Relaxed structures: BiFeO3

In BiFeO3, one Fe atom in 6 was replaced by Si, P or Mo. All runs used one cell of 30 atoms, in which the atoms and the lattice relaxed.

BiFeO3 (R3c), spin-polarized, relaxed in HISS:
{"group": "R3c", "cell": {"a": 5.563, "c": 13.935}, "sites": [["Bi", "6a", 0, 0, 0.4957], ["Fe", "6a", 0, 0, 0.2791], ["O", "18b", 0.0195, 0.4535, 0.0498]]}

Si substituting for Fe in BiFeO3 (R3c), 1 in 6, spin-polarized, relaxed in r2SCAN:
30
Lattice="-5.5492 0 0 2.7746 -4.8058 0 0 0 13.7075" pbc="T T T"
Bi 0 0 0.072
O -3.918 -2.678 0.586
O -1.27 -2.054 0.586
O -3.135 -0.073 0.586
Fe 0 -3.204 1.502
Bi -2.775 -1.602 2.242
O 1.129 -4.29 2.914
O -1.505 -3.639 2.914
O 0.376 -1.683 2.914
Fe 0 0 3.821
Bi 0 -3.204 4.58
O -3.158 -3.291 5.238
O -1.12 -1.089 5.238
O -4.046 -0.425 5.238
Fe -2.775 -1.602 6.118
Bi 0 0 6.91
O -1.671 -2.67 7.558
O -4.252 -2.023 7.558
O -2.401 -0.112 7.558
Fe 0 -3.204 8.347
Bi -2.775 -1.602 9.201
O -1.322 -4.29 9.913
O 1.601 -3.806 9.913
O -0.279 -1.516 9.913
Si 0 0 10.807
Bi 0 -3.204 11.432
O -2.456 -3.4 12
O -4.491 -0.979 12
O -1.377 -0.427 12
Fe -2.775 -1.602 12.867

Si substituting for Fe in BiFeO3 (R3c), 1 in 6, spin-polarized, relaxed in PBEsol:
30
Lattice="-5.5203 0 0 2.7601 -4.7807 0 0 0 13.5056" pbc="T T T"
Bi 0 0 0.139
O -3.881 -2.685 0.564
O -1.255 -2.019 0.564
O -3.145 -0.078 0.564
Fe 0 -3.187 1.466
Bi -2.76 -1.594 2.286
O 1.108 -4.295 2.855
O -1.514 -3.593 2.855
O 0.405 -1.673 2.855
Fe 0 0 3.748
Bi 0 -3.187 4.557
O -3.165 -3.272 5.145
O -1.104 -1.105 5.145
O -4.011 -0.403 5.145
Fe -2.76 -1.594 6.009
Bi 0 0 6.847
O -1.664 -2.674 7.428
O -4.244 -2.003 7.428
O -2.373 -0.104 7.428
Fe 0 -3.187 8.201
Bi -2.76 -1.594 9.121
O -1.293 -4.299 9.739
O 1.61 -3.751 9.739
O -0.317 -1.511 9.739
Si 0 0 10.645
Bi 0 -3.187 11.316
O -2.413 -3.375 11.818
O -4.477 -1.003 11.818
O -1.391 -0.402 11.818
Fe -2.76 -1.594 12.706

Si substituting for Fe in BiFeO3 (R3c), 1 in 6, spin-polarized, relaxed in HISS:
30
Lattice="-5.5337 0 0 2.7669 -4.7923 0 0 0 13.8019" pbc="T T T"
Bi 0 0 0.036
O -3.916 -2.609 0.627
O -1.316 -2.087 0.627
O -3.068 -0.096 0.627
Fe 0 -3.195 1.533
Bi -2.767 -1.597 2.256
O 1.138 -4.242 2.933
O -1.476 -3.657 2.933
O 0.338 -1.685 2.933
Fe 0 0 3.851
Bi 0 -3.195 4.561
O -3.13 -3.287 5.245
O -1.122 -1.067 5.245
O -4.048 -0.438 5.245
Fe -2.767 -1.597 6.134
Bi 0 0 6.89
O -1.719 -2.669 7.583
O -4.218 -1.969 7.583
O -2.363 -0.154 7.583
Fe 0 -3.195 8.365
Bi -2.767 -1.597 9.128
O -1.371 -4.2 10.052
O 1.556 -3.88 10.052
O -0.185 -1.505 10.052
Si 0 0 10.905
Bi 0 -3.195 11.414
O -2.558 -3.366 12.15
O -4.403 -0.894 12.15
O -1.34 -0.532 12.15
Fe -2.767 -1.597 13.012

Si substituting for Fe in BiFeO3 (R3c), 1 in 6, spin-polarized, relaxed in HSE06:
30
Lattice="-5.5517 0 0 2.7759 -4.808 0 0 0 13.8387" pbc="T T T"
Bi 0 0 0.051
O -3.919 -2.646 0.622
O -1.301 -2.071 0.622
O -3.108 -0.091 0.622
Fe 0 -3.205 1.536
Bi -2.776 -1.603 2.279
O 1.133 -4.282 2.937
O -1.499 -3.648 2.937
O 0.366 -1.685 2.937
Fe 0 0 3.863
Bi 0 -3.205 4.592
O -3.166 -3.293 5.26
O -1.117 -1.096 5.26
O -4.045 -0.419 5.26
Fe -2.776 -1.603 6.156
Bi 0 0 6.931
O -1.733 -2.696 7.608
O -4.244 -1.959 7.608
O -2.35 -0.153 7.608
Fe 0 -3.205 8.361
Bi -2.776 -1.603 9.186
O -1.362 -4.251 10.064
O 1.586 -3.862 10.064
O -0.224 -1.503 10.064
Si 0 0 10.933
Bi 0 -3.205 11.445
O -2.531 -3.374 12.173
O -4.433 -0.929 12.173
O -1.364 -0.505 12.173
Fe -2.776 -1.603 13.047

P substituting for Fe in BiFeO3 (R3c), 1 in 6, spin-polarized, relaxed in r2SCAN:
30
Lattice="-5.5965 0 0 2.7982 -4.8467 0 0 0 13.6774" pbc="T T T"
Bi 0 0 0.16
O -3.948 -2.726 0.578
O -1.262 -2.056 0.578
O -3.185 -0.065 0.578
Fe 0 -3.231 1.482
Bi -2.798 -1.616 2.199
O 1.14 -4.332 2.897
O -1.524 -3.668 2.897
O 0.384 -1.693 2.897
Fe 0 0 3.792
Bi 0 -3.231 4.542
O -3.195 -3.318 5.226
O -1.125 -1.108 5.226
O -4.074 -0.42 5.226
Fe -2.798 -1.616 6.08
Bi 0 0 6.872
O -1.757 -2.711 7.562
O -4.267 -1.97 7.562
O -2.371 -0.166 7.562
Fe 0 -3.231 7.939
Bi -2.798 -1.616 9.206
O -1.423 -4.421 9.987
O 1.742 -3.868 9.987
O -0.319 -1.404 9.987
P 0 0 10.873
Bi 0 -3.231 11.365
O -2.42 -3.502 12.007
O -4.621 -1 12.007
O -1.354 -0.345 12.007
Fe -2.798 -1.616 12.825

P substituting for Fe in BiFeO3 (R3c), 1 in 6, spin-polarized, relaxed in PBEsol:
30
Lattice="-5.563 0 0 2.7815 -4.8177 0 0 0 13.4692" pbc="T T T"
Bi 0 0 0.238
O -3.901 -2.715 0.555
O -1.262 -2.021 0.555
O -3.182 -0.082 0.555
Fe 0 -3.212 1.448
Bi -2.781 -1.606 2.284
O 1.122 -4.343 2.821
O -1.541 -3.618 2.821
O 0.419 -1.674 2.821
Fe 0 0 3.713
Bi 0 -3.212 4.531
O -3.21 -3.302 5.12
O -1.099 -1.13 5.12
O -4.036 -0.387 5.12
Fe -2.781 -1.606 5.961
Bi 0 0 6.797
O -1.741 -2.701 7.425
O -4.25 -1.959 7.425
O -2.353 -0.157 7.425
Fe 0 -3.212 7.761
Bi -2.781 -1.606 9.111
O -1.398 -4.41 9.811
O 1.737 -3.824 9.811
O -0.339 -1.401 9.811
P 0 0 10.704
Bi 0 -3.212 11.245
O -2.395 -3.464 11.826
O -4.584 -1.012 11.826
O -1.365 -0.342 11.826
Fe -2.781 -1.606 12.707

P substituting for Fe in BiFeO3 (R3c), 1 in 6, spin-polarized, relaxed in HISS:
30
Lattice="-5.5711 0 0 2.7855 -4.8247 0 0 0 13.8081" pbc="T T T"
Bi 0 0 0.078
O -3.944 -2.695 0.62
O -1.266 -2.068 0.62
O -3.147 -0.062 0.62
Fe 0 -3.216 1.52
Bi -2.786 -1.608 2.149
O 1.157 -4.259 2.952
O -1.482 -3.697 2.952
O 0.325 -1.693 2.952
Fe 0 0 3.851
Bi 0 -3.216 4.518
O -3.133 -3.312 5.285
O -1.137 -1.057 5.285
O -4.087 -0.456 5.285
Fe -2.786 -1.608 6.14
Bi 0 0 6.878
O -1.746 -2.676 7.629
O -4.23 -1.975 7.629
O -2.381 -0.174 7.629
Fe 0 -3.216 8.139
Bi -2.786 -1.608 9.184
O -1.434 -4.341 10.113
O 1.69 -3.896 10.113
O -0.257 -1.413 10.113
P 0 0 10.992
Bi 0 -3.216 11.431
O -2.461 -3.495 12.108
O -4.582 -0.946 12.108
O -1.314 -0.384 12.108
Fe -2.786 -1.608 12.936

P substituting for Fe in BiFeO3 (R3c), 1 in 6, spin-polarized, relaxed in HSE06:
30
Lattice="-5.5933 0 0 2.7967 -4.844 0 0 0 13.8602" pbc="T T T"
Bi 0 0 0.096
O -3.955 -2.72 0.616
O -1.261 -2.065 0.616
O -3.175 -0.059 0.616
Fe 0 -3.229 1.52
Bi -2.797 -1.615 2.17
O 1.154 -4.303 2.957
O -1.507 -3.692 2.957
O 0.353 -1.693 2.957
Fe 0 0 3.86
Bi 0 -3.229 4.546
O -3.172 -3.319 5.303
O -1.133 -1.088 5.303
O -4.085 -0.437 5.303
Fe -2.797 -1.615 6.163
Bi 0 0 6.916
O -1.763 -2.705 7.658
O -4.258 -1.964 7.658
O -2.369 -0.174 7.658
Fe 0 -3.229 8.084
Bi -2.797 -1.615 9.254
O -1.429 -4.399 10.151
O 1.728 -3.882 10.151
O -0.299 -1.407 10.151
P 0 0 11.036
Bi 0 -3.229 11.478
O -2.434 -3.508 12.165
O -4.618 -0.982 12.165
O -1.338 -0.354 12.165
Fe -2.797 -1.615 12.996

Mo substituting for Fe in BiFeO3 (R3c), 1 in 6, spin-polarized, relaxed in r2SCAN:
30
Lattice="-5.6058 0 0 2.8029 -4.8548 0 0 0 13.9185" pbc="T T T"
Bi 0 0 0.105
O -3.92 -2.747 0.704
O -1.267 -2.021 0.704
O -3.222 -0.086 0.704
Fe 0 -3.237 1.572
Bi -2.803 -1.618 2.347
O 1.134 -4.338 2.992
O -1.521 -3.668 2.992
O 0.387 -1.704 2.992
Fe 0 0 3.874
Bi 0 -3.237 4.643
O -3.191 -3.323 5.29
O -1.132 -1.102 5.29
O -4.086 -0.43 5.29
Fe -2.803 -1.618 6.162
Bi 0 0 6.943
O -1.682 -2.731 7.596
O -4.327 -2.033 7.596
O -2.4 -0.091 7.596
Fe 0 -3.237 8.49
Bi -2.803 -1.618 9.214
O -1.096 -4.345 9.94
O 1.508 -3.632 9.94
O -0.412 -1.733 9.94
Mo 0 0 10.93
Bi 0 -3.237 11.588
O -2.403 -3.321 12.292
O -4.477 -1.113 12.292
O -1.528 -0.421 12.292
Fe -2.803 -1.618 13.175

Mo substituting for Fe in BiFeO3 (R3c), 1 in 6, spin-polarized, relaxed in PBEsol (doubtful):
30
Lattice="-5.584 0 0 2.792 -4.8359 0 0 0 13.6558" pbc="T T T"
Bi 0 0 0.246
O -3.877 -2.773 0.65
O -1.244 -1.971 0.65
O -3.255 -0.092 0.65
Fe 0 -3.224 1.51
Bi -2.792 -1.612 2.369
O 1.116 -4.358 2.891
O -1.54 -3.623 2.891
O 0.424 -1.691 2.891
Fe 0 0 3.769
Bi 0 -3.224 4.578
O -3.213 -3.314 5.164
O -1.107 -1.126 5.164
O -4.055 -0.396 5.164
Fe -2.792 -1.612 5.995
Bi 0 0 6.832
O -1.679 -2.735 7.458
O -4.321 -2.015 7.458
O -2.376 -0.086 7.458
Fe 0 -3.224 8.363
Bi -2.792 -1.612 9.024
O -1.166 -4.309 9.789
O 1.523 -3.692 9.789
O -0.356 -1.672 9.789
Mo 0 0 10.747
Bi 0 -3.224 11.508
O -2.366 -3.319 12.021
O -4.484 -1.127 12.021
O -1.526 -0.389 12.021
Fe -2.792 -1.612 12.938

Mo substituting for Fe in BiFeO3 (R3c), 1 in 6, spin-polarized, relaxed in HISS:
30
Lattice="-5.5918 0 0 2.7959 -4.8426 0 0 0 14.0081" pbc="T T T"
Bi 0 0 0.022
O -3.935 -2.674 0.739
O -1.309 -2.07 0.739
O -3.144 -0.098 0.739
Fe 0 -3.228 1.593
Bi -2.796 -1.614 2.307
O 1.155 -4.267 3.037
O -1.477 -3.709 3.037
O 0.322 -1.709 3.037
Fe 0 0 3.909
Bi 0 -3.228 4.608
O -3.119 -3.324 5.346
O -1.154 -1.039 5.346
O -4.115 -0.48 5.346
Fe -2.796 -1.614 6.213
Bi 0 0 6.921
O -1.648 -2.666 7.655
O -4.281 -2.082 7.655
O -2.459 -0.094 7.655
Fe 0 -3.228 8.523
Bi -2.796 -1.614 9.227
O -1.084 -4.298 9.991
O 1.469 -3.632 9.991
O -0.385 -1.755 9.991
Mo 0 0 11.002
Bi 0 -3.228 11.55
O -2.456 -3.311 12.426
O -4.435 -1.06 12.426
O -1.497 -0.472 12.426
Fe -2.796 -1.614 13.285

Mo substituting for Fe in BiFeO3 (R3c), 1 in 6, spin-polarized, relaxed in HSE06:
30
Lattice="-5.6016 0 0 2.8008 -4.8511 0 0 0 14.0349" pbc="T T T"
Bi 0 0 0.046
O -3.927 -2.716 0.727
O -1.286 -2.043 0.727
O -3.189 -0.092 0.727
Fe 0 -3.234 1.596
Bi -2.801 -1.617 2.327
O 1.144 -4.31 3.032
O -1.504 -3.687 3.032
O 0.36 -1.705 3.032
Fe 0 0 3.917
Bi 0 -3.234 4.64
O -3.162 -3.323 5.35
O -1.142 -1.077 5.35
O -4.098 -0.451 5.35
Fe -2.801 -1.617 6.228
Bi 0 0 6.96
O -1.665 -2.706 7.668
O -4.311 -2.056 7.668
O -2.426 -0.089 7.668
Fe 0 -3.234 8.551
Bi -2.801 -1.617 9.27
O -1.083 -4.332 10.015
O 1.492 -3.623 10.015
O -0.409 -1.747 10.015
Mo 0 0 11.028
Bi 0 -3.234 11.61
O -2.428 -3.312 12.427
O -4.455 -1.092 12.427
O -1.519 -0.446 12.427
Fe -2.801 -1.617 13.296
